Monoclinic CuFeP2 from first principles

CuFeP2 was built from RuFeP2 (P21/m) by replacing Ru by Cu.

PBEsol: plane-wave DFT (VASP), gave the structure
PET-OMat-S: machine-learned potential, relaxed for itself

Computing times, on virtual CPUs of a shared Intel Xeon server
Method | k-points | One run
PBEsol (VASP) | 7×12×6 | not given
r2SCAN (VASP) | 7×12×6 | not given
PET-OMat-S | n/a | under 1 s on 1 CPU
PBEsol+DMFT (w2dynamics) | 10×8×6 | 9.9 min on 8 CPUs
One run is the wall time to compute the 8-atom cell from scratch, at fixed geometry with those k-points, plus any analysis of its bands, orbitals and charges, which differs between methods. DMFT's k-points and times are for primitive cells, which can have fewer atoms, and one run covers its bands and all the iterations of its loop.

The properties listed below are for a state with no moment on Fe. The formation energy's elemental references include orthorhombic P. The density of states is a broadened average over interpolated bands, and can be 20% or more from the value at the Fermi level itself.

The crystal is monoclinic (P21/m). Its primitive cell in POSCAR format:
CuFeP2
1.0
5.1045 0 -0.0146
0 3.3849 0
-0.1239 0 5.6154
P Fe Cu
4 2 2
Direct
0.2822 0.75 0.9167
0.7178 0.25 0.0833
0.8404 0.75 0.5827
0.1596 0.25 0.4173
0.9959 0.75 0.1967
0.0041 0.25 0.8033
0.4947 0.75 0.3079
0.5053 0.25 0.6921

Property | Method and value
Formation energy (eV/atom) | PBEsol gives −0.360, PET-OMat-S gives −0.244
Volume per atom (Å³) | PBEsol gives 12.13, PET-OMat-S gives 12.56
Bulk modulus (GPa) | PET-OMat-S gives 136
Density of states at E_F (states/eV per atom) | PBEsol gives 0.40

It has no band gap in PBEsol. Dynamical mean-field theory (PBEsol+DMFT in w2dynamics; U = 6.6 eV and J = 0.82 eV on Fe d; a static U of 2 eV on P p) describes the paramagnet at 600 K. Such results depend on U and J, and some true Mott insulators stay metals. The paramagnet is a Fermi liquid. It has a mass enhancement of 1.1 and no large unscreened d moment.

At 0 K, PET-OMat-S finds no imaginary vibration in a supercell of 32 atoms.